Relaxed structures: HfPt3Se4Te4

In HfPt3Se4Te4, one Te atom in 12 (next to 3 Pt) was replaced by P or I. All runs used one cell of 36 atoms, in which the atoms and the lattice relaxed.

HfPt3Se4Te4 (P3), relaxed in r2SCAN+D3(BJ) (VASP) (doubtful):
{"group": "P3", "cell": {"a": 7.687, "c": 5.814}, "sites": [["Hf", "1b", "1/3", "2/3", 0.0566], ["Pt", "3d", 0.3302, 0.1651, 0.9994], ["Se", "1a", 0, 0, 0.2178], ["Se", "3d", 0.5087, 0.4911, 0.2522], ["Te", "1c", "2/3", "1/3", 0.7595], ["Te", "3d", 0.1612, 0.3227, 0.7371]]}

HfPt3Se4Te4 (P3), relaxed in rev-vdW-DF2 (VASP):
{"group": "P3", "cell": {"a": 7.764, "c": 5.6}, "sites": [["Hf", "1a", 0, 0, 0.0595], ["Pt", "3d", 0.5019, 0.4981, 0.9995], ["Se", "1c", "2/3", "1/3", 0.226], ["Se", "3d", 0.1747, 0.8245, 0.263], ["Te", "1b", "1/3", "2/3", 0.7518], ["Te", "3d", 0.3422, 0.171, 0.725]]}

P substituting for Te (next to 3 Pt) in HfPt3Se4Te4 (P3), 1 in 12, relaxed in r2SCAN+D3(BJ) (VASP) (doubtful):
{"group": "R3", "cell": {"a": 13.233, "c": 17.228}, "sites": [["Hf", "9b", 0.0242, 0.6766, 0.5163], ["P", "3a", 0, 0, 0.1085], ["Pt", "9b", 0.0009, 0.1691, 0.4953], ["Pt", "9b", 0.0016, 0.1617, 0.1675], ["Pt", "9b", 0.1648, 0.4979, 0.5021], ["Se", "9b", 0.0013, 0.8496, 0.9282], ["Se", "9b", 0.0021, 0.3353, 0.2396], ["Se", "9b", 0.1594, 0.1561, 0.5792], ["Se", "9b", 0.1651, 0.1642, 0.2481], ["Te", "3a", 0, 0, 0.4123], ["Te", "3a", 0, 0, 0.7536], ["Te", "9b", 0.0041, 0.5041, 0.7471], ["Te", "9b", 0.1575, 0.3371, 0.4057], ["Te", "9b", 0.162, 0.3365, 0.7461]]}

P substituting for Te (next to 3 Pt) in HfPt3Se4Te4 (P3), 1 in 12, relaxed in rev-vdW-DF2 (VASP):
{"group": "R3", "cell": {"a": 13.313, "c": 16.871}, "sites": [["Hf", "9b", 0.0319, 0.6829, 0.5158], ["P", "3a", 0, 0, 0.1085], ["Pt", "9b", 0.0025, 0.1624, 0.1689], ["Pt", "9b", 0.0029, 0.1702, 0.4952], ["Pt", "9b", 0.1664, 0.4971, 0.5015], ["Se", "9b", 0.0012, 0.3359, 0.2416], ["Se", "9b", 0.0032, 0.8525, 0.932], ["Se", "9b", 0.1601, 0.1552, 0.5816], ["Se", "9b", 0.1659, 0.6687, 0.9166], ["Te", "3a", 0, 0, 0.4091], ["Te", "3a", 0, 0, 0.7502], ["Te", "9b", 0.0033, 0.5056, 0.746], ["Te", "9b", 0.1564, 0.3364, 0.3999], ["Te", "9b", 0.1633, 0.337, 0.7449]]}

I substituting for Te (next to 3 Pt) in HfPt3Se4Te4 (P3), 1 in 12, relaxed in r2SCAN+D3(BJ) (VASP) (doubtful):
{"group": "R3", "cell": {"a": 13.302, "c": 17.495}, "sites": [["Hf", "9b", 0.0116, 0.6698, 0.8515], ["I", "3a", 0, 0, 0.0865], ["Pt", "9b", 0.0003, 0.1679, 0.8319], ["Pt", "9b", 0.0019, 0.1689, 0.4999], ["Pt", "9b", 0.1613, 0.4945, 0.8356], ["Se", "9b", 0.0002, 0.333, 0.9054], ["Se", "9b", 0.001, 0.8397, 0.5813], ["Se", "9b", 0.1576, 0.157, 0.2578], ["Se", "9b", 0.1604, 0.1571, 0.9146], ["Te", "3a", 0, 0, 0.4208], ["Te", "3a", 0, 0, 0.7513], ["Te", "9b", 0.1595, 0.334, 0.7435], ["Te", "9b", 0.1604, 0.3338, 0.079], ["Te", "9b", 0.1664, 0.3342, 0.4134]]}

I substituting for Te (next to 3 Pt) in HfPt3Se4Te4 (P3), 1 in 12, relaxed in rev-vdW-DF2 (VASP):
{"group": "R3", "cell": {"a": 13.388, "c": 16.983}, "sites": [["Hf", "9b", 0.026, 0.6842, 0.8498], ["I", "3a", 0, 0, 0.0859], ["Pt", "9b", 0.0028, 0.1704, 0.5019], ["Pt", "9b", 0.0042, 0.1697, 0.8304], ["Pt", "9b", 0.1641, 0.4927, 0.8366], ["Se", "9b", 0.0001, 0.8326, 0.5818], ["Se", "9b", 0.0009, 0.3364, 0.5751], ["Se", "9b", 0.0031, 0.8453, 0.2645], ["Se", "9b", 0.1609, 0.1528, 0.9174], ["Te", "3a", 0, 0, 0.422], ["Te", "3a", 0, 0, 0.7452], ["Te", "9b", 0, 0.4956, 0.7455], ["Te", "9b", 0.1571, 0.3338, 0.734], ["Te", "9b", 0.1659, 0.8309, 0.4119]]}
